Crystal record: RhIrNi2Al4 (Pmm2)

This crystal was derived from RuIrNi2Al4 (Pmm2; itself made from NiAl by substitution) by replacing Ru by Rh.

Method
Structure relaxed by r2SCAN in the program VASP. Relaxed separately: the machine-learned potential MACE-MPA-0.

Computing times, on virtual CPUs of a shared Intel Xeon server
Method | k-points | One run
r2SCAN (VASP) | 12×9×5 | 4.1 min on 4 CPUs
TPSS (VASP) | 12×9×5 | 9.4 min on 2 CPUs
MACE-MPA-0 | n/a | under 1 s on 1 CPU
One run is the wall time to compute the 8-atom cell from scratch, at fixed geometry with those k-points, plus any analysis of its bands, orbitals and charges, which differs between methods.

The properties listed below are for a state with no moment on Ni. The density of states is a broadened average over interpolated bands, and can be 20% or more from the value at the Fermi level itself.

Structure
The crystal is orthorhombic (Pmm2). Its primitive cell in fractional coordinates:
a, b, c = 2.911, 4.169, 8.319 Å; α, β, γ = 90°, 90°, 90°
Al 0.5 0 0.7412
Al 0.5 0.5 0.5097
Al 0.5 0 0.2556
Al 0.5 0.5 0.9934
Ni 0 0.5 0.752
Ni 0 0 0.4986
Rh 0 0 0.9957
Ir 0 0.5 0.2539

Stability
At 0 K, MACE-MPA-0 finds no imaginary vibration in a supercell of 64 atoms.

Properties
Method | Formation energy (eV/atom) | Volume per atom (Å³) | Bulk modulus (GPa) | Density of states at E_F (states/eV per atom)
r2SCAN | −0.888 | 12.62 | n/a | 0.39
MACE-MPA-0 | −0.830 | 12.90 | 195 | n/a

It has no band gap in r2SCAN.